Relaxed structures: Ga8PAs4Sb3

One point defect at a time was put into Ga8PAs4Sb3: Sb-on-Ga antisite (site 5 of 8); Sb vacancy (site 3 of 3). The perfect cell has 32 atoms. Its lattice was held, and the atoms relaxed.

Ga8PAs4Sb3 (Cm), relaxed in r2SCAN:
{"group": "Cm", "cell": {"a": 26.921, "b": 4.115, "c": 7.129, "beta": 95.09}, "sites": [["As", "2a", 0.03, 0, 0.3555], ["As", "2a", 0.2792, 0, 0.0905], ["As", "2a", 0.2816, 0.5, 0.5938], ["As", "2a", 0.4025, 0, 0.463], ["Ga", "2a", 0.0048, 0, 0.0189], ["Ga", "2a", 0.1228, 0, 0.3984], ["Ga", "2a", 0.1317, 0.5, 0.8542], ["Ga", "2a", 0.2497, 0, 0.7441], ["Ga", "2a", 0.2528, 0.5, 0.2535], ["Ga", "2a", 0.3704, 0, 0.1309], ["Ga", "2a", 0.3737, 0.5, 0.6147], ["Ga", "2a", 0.4947, 0, 0.4868], ["P", "2a", 0.16, 0, 0.7161], ["Sb", "2a", 0.0341, 0.5, 0.8371], ["Sb", "2a", 0.1554, 0.5, 0.2215], ["Sb", "2a", 0.407, 0.5, 0.971]]}

Ga8PAs4Sb3 (Cm), relaxed in r2SCAN+D3(BJ)-ATM:
{"group": "Cm", "cell": {"a": 26.799, "b": 4.101, "c": 7.097, "beta": 95.03}, "sites": [["As", "2a", 0.03, 0, 0.356], ["As", "2a", 0.2791, 0, 0.0904], ["As", "2a", 0.2816, 0.5, 0.5938], ["As", "2a", 0.4024, 0, 0.4629], ["Ga", "2a", 0.0049, 0, 0.0191], ["Ga", "2a", 0.1227, 0, 0.3988], ["Ga", "2a", 0.1318, 0.5, 0.8541], ["Ga", "2a", 0.2498, 0, 0.744], ["Ga", "2a", 0.2527, 0.5, 0.2535], ["Ga", "2a", 0.3703, 0, 0.1306], ["Ga", "2a", 0.3737, 0.5, 0.6147], ["Ga", "2a", 0.4946, 0, 0.4868], ["P", "2a", 0.1601, 0, 0.7162], ["Sb", "2a", 0.0341, 0.5, 0.8368], ["Sb", "2a", 0.1552, 0.5, 0.2215], ["Sb", "2a", 0.407, 0.5, 0.9709]]}

A neutral Sb-on-Ga antisite (site 5 of 8) in Ga8PAs4Sb3 (Cm), 32-atom cell, spin-polarized, relaxed in r2SCAN:
32
Lattice="0.629 4.1153 -7.101 -0.629 4.1153 7.101 13.4605 2.0577 -0.0056" pbc="T T T"
P 9.364 6.169 -5.589
Ga 3.769 4.122 -4.372
As 6.226 4.129 -4.296
Ga 0.461 2.099 -3.307
Ga 0.498 6.135 -3.284
As 2.953 6.178 -3.256
Sb 10.65 6.174 -3.154
As 13.199 6.174 -2.111
Ga 6.767 4.142 -1.883
Sb 9.397 4.124 -1.648
Sb 9.424 8.223 -1.631
Ga 3.49 2.063 -0.995
Ga 3.558 6.168 -0.893
As 5.903 2.058 -0.8
As 5.996 6.173 -0.666
Sb 2.457 8.241 0.205
Ga -0.018 4.117 0.276
Sb 2.576 4.101 0.321
Ga 9.784 4.143 0.954
Ga 9.786 8.2 0.964
Sb 12.393 4.05 1.334
Sb 12.381 8.299 1.32
Ga 6.423 2.056 1.621
Ga 6.559 6.174 1.786
P 8.951 6.172 1.982
Ga 3.245 4.109 2.807
As 5.674 4.099 2.851
As 2.269 6.166 3.765
Ga 9.805 6.174 4.223
As 12.255 6.174 4.64
Ga 6.179 4.091 5.254
Ga 12.681 6.175 7.038

A neutral Sb-on-Ga antisite (site 5 of 8) in Ga8PAs4Sb3 (Cm), 32-atom cell, spin-polarized, relaxed in PBEsol:
32
Lattice="0.6262 4.1071 -7.0774 -0.6262 4.1071 7.0774 13.427 2.0535 -0.0032" pbc="T T T"
P 9.356 6.158 -5.627
Ga 3.762 4.117 -4.361
As 6.217 4.119 -4.273
Ga 0.467 2.098 -3.284
Ga 0.502 6.12 -3.261
As 2.95 6.166 -3.245
Sb 10.609 6.161 -3.195
As 13.134 6.162 -2.102
Ga 6.757 4.132 -1.864
Sb 9.384 4.123 -1.641
Sb 9.409 8.198 -1.627
Ga 3.49 2.055 -0.996
Ga 3.552 6.157 -0.885
As 5.903 2.055 -0.778
As 5.986 6.16 -0.655
Sb 2.446 8.227 0.201
Sb 2.549 4.089 0.3
Ga 13.38 6.162 0.289
Ga 9.764 4.157 0.96
Ga 9.764 8.162 0.967
Sb 12.358 4.028 1.35
Sb 12.347 8.295 1.334
Ga 6.413 2.053 1.64
Ga 6.538 6.162 1.785
P 8.921 6.161 1.99
Ga 3.234 4.096 2.783
As 5.664 4.093 2.848
As 2.272 6.153 3.743
Ga 9.781 6.162 4.216
As 12.225 6.161 4.615
Ga 6.168 4.085 5.249
Ga 12.644 6.163 7.009

A neutral Sb-on-Ga antisite (site 5 of 8) in Ga8PAs4Sb3 (Cm), 32-atom cell, spin-polarized, relaxed in r2SCAN+D3(BJ)-ATM:
32
Lattice="0.623 4.1006 -7.0692 -0.623 4.1006 7.0692 13.3997 2.0503 0.0005" pbc="T T T"
P 9.308 6.147 -5.584
Ga 3.745 4.107 -4.352
As 6.193 4.114 -4.279
Ga 0.452 2.102 -3.269
Ga 0.491 6.104 -3.245
As 2.937 6.155 -3.237
Sb 10.631 6.154 -3.175
As 13.133 6.153 -2.056
Ga 6.745 4.129 -1.878
Sb 9.368 4.125 -1.658
Sb 9.397 8.179 -1.639
Ga 3.472 2.055 -0.995
Ga 3.541 6.145 -0.883
As 5.878 2.051 -0.804
As 5.971 6.151 -0.662
Sb 2.441 8.213 0.204
Ga -0.018 4.102 0.316
Sb 2.567 4.083 0.327
Ga 9.734 4.128 0.939
Ga 9.737 8.17 0.95
Sb 12.317 8.276 1.342
Sb 12.329 4.028 1.357
Ga 6.386 2.05 1.609
Ga 6.531 6.152 1.778
P 8.911 6.15 1.968
Ga 3.231 4.093 2.802
As 5.651 4.084 2.84
As 2.255 6.144 3.745
Ga 9.764 6.152 4.2
As 12.201 6.151 4.63
Ga 6.165 4.074 5.232
Ga 12.618 6.153 7.02

A neutral Sb vacancy (site 3 of 3) in Ga8PAs4Sb3 (Cm), 32-atom cell, relaxed in r2SCAN:
31
Lattice="0.629 4.1153 -7.101 -0.629 4.1153 7.101 13.4605 2.0577 -0.0056" pbc="T T T"
Ga 7.241 6.158 -5.31
P 9.683 6.168 -5.126
Ga 3.779 4.135 -4.403
As 6.264 4.11 -4.237
As 2.941 6.176 -3.279
Ga 0.519 2.053 -3.028
Ga 10.47 6.11 -2.867
As 12.914 6.238 -2.509
Ga 6.812 4.104 -1.815
Sb 9.478 8.236 -1.69
Sb 9.423 4.107 -1.573
Ga 3.471 2.052 -0.86
Ga 3.564 6.18 -0.892
As 6.01 6.172 -0.661
As 5.961 2.06 -0.64
Ga 13.103 6.696 0.035
Ga 13.084 9.757 0.028
Sb 2.358 4.162 0.215
Sb 2.335 8.183 0.212
Sb 12.585 4.113 0.945
Ga 9.72 8.239 0.899
Ga 9.98 4.118 1.017
Ga 6.619 6.19 1.781
P 9.06 6.188 1.967
Ga 3.171 4.098 2.704
As 5.677 4.122 2.869
Ga -0.157 2.057 3.467
As 2.322 6.172 3.827
Ga 9.848 6.233 4.223
As 12.282 6.102 4.587
Ga 6.187 4.127 5.309

A neutral Sb vacancy (site 3 of 3) in Ga8PAs4Sb3 (Cm), 32-atom cell, relaxed in PBEsol:
31
Lattice="0.6262 4.1071 -7.0774 -0.6262 4.1071 7.0774 13.427 2.0535 -0.0032" pbc="T T T"
Ga 7.281 6.138 -5.314
P 9.716 6.132 -5.188
Ga 3.769 4.112 -4.378
As 6.261 4.107 -4.241
As 2.943 6.164 -3.253
Ga 0.504 2.03 -2.925
Ga 10.393 6.115 -2.921
As 12.841 6.226 -2.488
Ga 6.788 4.095 -1.818
Sb 9.438 8.23 -1.716
Sb 9.407 4.101 -1.573
Ga 3.541 6.162 -0.872
Ga 3.416 2.015 -0.817
As 5.987 6.166 -0.657
As 5.917 2.054 -0.637
Ga 12.968 6.607 0.046
Ga 12.847 9.726 0.109
Sb 2.281 4.157 0.242
Sb 2.201 8.121 0.252
Ga 10.198 8.286 0.807
Ga 9.916 4.14 1.038
Sb 12.528 4.094 0.991
Ga 6.684 6.212 1.754
P 9.124 6.274 1.868
Ga 3.199 4.09 2.699
As 5.714 4.127 2.832
Ga -0.155 2.059 3.506
As 2.313 6.143 3.843
Ga 9.78 6.214 4.136
As 12.202 6.062 4.644
Ga 6.164 4.125 5.28

A neutral Sb vacancy (site 3 of 3) in Ga8PAs4Sb3 (Cm), 32-atom cell, relaxed in r2SCAN+D3(BJ)-ATM:
31
Lattice="0.623 4.1006 -7.0692 -0.623 4.1006 7.0692 13.3997 2.0503 0.0005" pbc="T T T"
Ga 7.242 6.133 -5.304
P 9.674 6.144 -5.16
Ga 3.757 4.104 -4.362
As 6.239 4.104 -4.228
Ga 0.471 6.156 -3.549
As 2.935 6.152 -3.249
Ga 0.504 2.019 -2.969
Ga 10.365 6.115 -2.894
As 12.818 6.196 -2.5
Ga 6.763 4.089 -1.809
Sb 9.418 8.225 -1.698
Sb 9.376 4.098 -1.576
Ga 3.533 6.153 -0.869
Ga 3.408 1.994 -0.823
As 5.973 6.159 -0.659
As 5.904 2.045 -0.639
Ga 13.04 6.516 0.015
Ga 12.866 9.746 0.093
Sb 2.339 4.133 0.235
Sb 2.228 8.102 0.255
Ga 10.127 8.301 0.825
Ga 9.873 4.149 1.028
Sb 12.472 4.086 1.028
Ga 6.652 6.208 1.753
P 9.091 6.275 1.88
Ga 3.188 4.08 2.708
As 5.695 4.125 2.835
As 2.305 6.13 3.832
Ga 9.757 6.207 4.146
As 12.177 6.063 4.627
Ga 6.156 4.117 5.276
